Crystal record: Ti2CoCu3Al2 (Pm)

The starting structure is that of TiCu (P4/nmm), with 1/2 of the Ti replaced by Al and 1/4 of the Cu replaced by Co in one ordered arrangement.

How was it computed?
We optimised the atoms and lattice with plane-wave r2SCAN in our DFT code, keeping the symmetry. For comparison we relaxed it with PBEsol (our DFT code) and the machine-learned potential PET-OMat-S.

Computing times, on virtual CPUs of a shared AMD EPYC server
Method | k-points | One run
r2SCAN (our DFT code) | 6×11×6 | 2 min on 1 CPU
r2SCAN (VASP) | 6×11×6 | not given
PBEsol (our DFT code) | 6×11×6 | 1.7 min on 1 CPU
OFR2 (VASP) | 6×11×6 | not given
r2SCAN (our DFT code, second run) | 6×11×6 | 88 s on 1 CPU
HSE06 (our DFT code) | 6×10×6 | 88 s on 6 CPUs
PET-OMat-S | n/a | under 1 s on 1 CPU
One run is the wall time to compute the 8-atom cell from scratch, at fixed geometry with those k-points, plus any analysis of its bands, orbitals and charges, which differs between methods.

The properties listed below are for a state with no moment on Co. The density of states is a broadened average over interpolated bands, and can be 20% or more from the value at the Fermi level itself. The k-mesh alone can make changes of about 3% in the density of states, so its trend here is hardly resolved.

What does the calculation predict?
Property | r2SCAN | PBEsol | PET-OMat-S
Formation energy (eV/atom) | −0.171 | −0.202 | −0.203
Bulk modulus (GPa) | n/a | 144 | 130
Density of states within 0.4 eV of E_F (states/eV per atom) | 0.64 | 0.69 | n/a
Shear modulus (GPa) | n/a | 50 | 38

The hybrid HSE06 in our DFT code disagrees on the density of states within 0.4 eV of E_F, giving 0.43 states/eV per atom.

What is known of its stability?
At 0 K, PBEsol finds no imaginary vibration at the zone centre, though PET-OMat-S finds it unstable, with imaginary vibration in a supercell of 16 atoms (down to 29i cm⁻¹).

Where are the atoms?
{"space_group": "Pm (No. 6)", "abc_angstrom": [5.673, 3.222, 5.855], "angles": [90, 90.42, 90], "sites": [["Al", "1a", 0.6631, 0, 0.2466], ["Al", "1b", 0.3375, 0.5, 0.5048], ["Ti", "1b", 0.3439, 0.5, 0.0085], ["Ti", "1a", 0.6385, 0, 0.7512], ["Co", "1a", 0.1462, 0, 0.2471], ["Cu", "1b", 0.8822, 0.5, 0.0055], ["Cu", "1a", 0.1043, 0, 0.7467], ["Cu", "1b", 0.8843, 0.5, 0.4896]]}